Relaxed structures: Cd4Se3Te

In Cd4Se3Te, one Te atom in 4 was replaced by Cl, Sb or Bi. All runs used one cell of 32 atoms, in which the atoms and the lattice relaxed.

Cd4Se3Te (P4/mmm), relaxed in r2SCAN (VASP):
{"group": "P4/mmm", "cell": {"a": 4.103, "c": 11.595}, "sites": [["Cd", "1a", 0, 0, 0], ["Cd", "1b", 0, 0, 0.5], ["Cd", "2h", 0.5, 0.5, 0.2612], ["Se", "1d", 0.5, 0.5, 0.5], ["Se", "2g", 0, 0, 0.2561], ["Te", "1c", 0.5, 0.5, 0]]}

Cd4Se3Te (P4/mmm), relaxed in PBEsol (VASP):
{"group": "P4/mmm", "cell": {"a": 4.053, "c": 11.493}, "sites": [["Cd", "1a", 0, 0, 0], ["Cd", "1b", 0, 0, 0.5], ["Cd", "2h", 0.5, 0.5, 0.2608], ["Se", "1d", 0.5, 0.5, 0.5], ["Se", "2g", 0, 0, 0.255], ["Te", "1c", 0.5, 0.5, 0]]}

Cl substituting for Te in Cd4Se3Te (P4/mmm), 1 in 4, relaxed in r2SCAN (VASP):
{"group": "I4/mmm", "cell": {"a": 8.18, "c": 23.068}, "sites": [["Cd", "4e", 0, 0, 0.1326], ["Cd", "4e", 0, 0, 0.3725], ["Cd", "8f", 0.25, 0.25, 0.25], ["Cd", "8g", 0, 0.5, 0.13], ["Cd", "8h", 0.2481, 0.2481, 0], ["Cl", "2a", 0, 0, 0], ["Se", "4d", 0, 0.5, 0.25], ["Se", "4e", 0, 0, 0.2551], ["Se", "16m", 0.2437, 0.2437, 0.1257], ["Te", "2b", 0, 0, 0.5], ["Te", "4c", 0, 0.5, 0]]}

Cl substituting for Te in Cd4Se3Te (P4/mmm), 1 in 4, relaxed in PBEsol (VASP):
{"group": "I4/mmm", "cell": {"a": 8.094, "c": 22.844}, "sites": [["Cd", "4e", 0, 0, 0.1321], ["Cd", "4e", 0, 0, 0.3728], ["Cd", "8f", 0.25, 0.25, 0.25], ["Cd", "8g", 0, 0.5, 0.1298], ["Cd", "8h", 0.2475, 0.2475, 0], ["Cl", "2a", 0, 0, 0], ["Se", "4d", 0, 0.5, 0.25], ["Se", "4e", 0, 0, 0.2553], ["Se", "16m", 0.2437, 0.2437, 0.1254], ["Te", "2b", 0, 0, 0.5], ["Te", "4c", 0, 0.5, 0]]}

Sb substituting for Te in Cd4Se3Te (P4/mmm), 1 in 4, relaxed in r2SCAN (VASP):
{"group": "I4/mmm", "cell": {"a": 8.195, "c": 23.192}, "sites": [["Cd", "4e", 0, 0, 0.128], ["Cd", "4e", 0, 0, 0.3684], ["Cd", "8f", 0.25, 0.25, 0.25], ["Cd", "8g", 0, 0.5, 0.1308], ["Cd", "8h", 0.2493, 0.2493, 0], ["Sb", "2a", 0, 0, 0], ["Se", "4d", 0, 0.5, 0.25], ["Se", "4e", 0, 0, 0.2466], ["Se", "16m", 0.2467, 0.2467, 0.3714], ["Te", "2b", 0, 0, 0.5], ["Te", "4c", 0, 0.5, 0]]}

Sb substituting for Te in Cd4Se3Te (P4/mmm), 1 in 4, relaxed in PBEsol (VASP):
{"group": "I4/mmm", "cell": {"a": 8.109, "c": 22.934}, "sites": [["Cd", "4e", 0, 0, 0.1283], ["Cd", "4e", 0, 0, 0.3691], ["Cd", "8f", 0.25, 0.25, 0.25], ["Cd", "8g", 0, 0.5, 0.1302], ["Cd", "8h", 0.2498, 0.2498, 0], ["Sb", "2a", 0, 0, 0], ["Se", "4d", 0, 0.5, 0.25], ["Se", "4e", 0, 0, 0.2469], ["Se", "16m", 0.247, 0.247, 0.3717], ["Te", "2b", 0, 0, 0.5], ["Te", "4c", 0, 0.5, 0]]}

Bi substituting for Te in Cd4Se3Te (P4/mmm), 1 in 4, relaxed in r2SCAN (VASP):
{"group": "I4/mmm", "cell": {"a": 8.212, "c": 23.246}, "sites": [["Bi", "2a", 0, 0, 0], ["Cd", "4e", 0, 0, 0.1302], ["Cd", "4e", 0, 0, 0.3684], ["Cd", "8f", 0.25, 0.25, 0.25], ["Cd", "8g", 0, 0.5, 0.1309], ["Cd", "8h", 0.2472, 0.2472, 0.5], ["Se", "4d", 0, 0.5, 0.25], ["Se", "4e", 0, 0, 0.2472], ["Se", "16m", 0.2466, 0.2466, 0.3712], ["Te", "2b", 0, 0, 0.5], ["Te", "4c", 0, 0.5, 0]]}

Bi substituting for Te in Cd4Se3Te (P4/mmm), 1 in 4, relaxed in PBEsol (VASP):
{"group": "I4/mmm", "cell": {"a": 8.128, "c": 22.977}, "sites": [["Bi", "2a", 0, 0, 0], ["Cd", "4e", 0, 0, 0.1308], ["Cd", "4e", 0, 0, 0.3693], ["Cd", "8f", 0.25, 0.25, 0.25], ["Cd", "8g", 0, 0.5, 0.1303], ["Cd", "8h", 0.2468, 0.2468, 0.5], ["Se", "4d", 0, 0.5, 0.25], ["Se", "4e", 0, 0, 0.2479], ["Se", "16m", 0.2472, 0.2472, 0.3717], ["Te", "2b", 0, 0, 0.5], ["Te", "4c", 0, 0.5, 0]]}
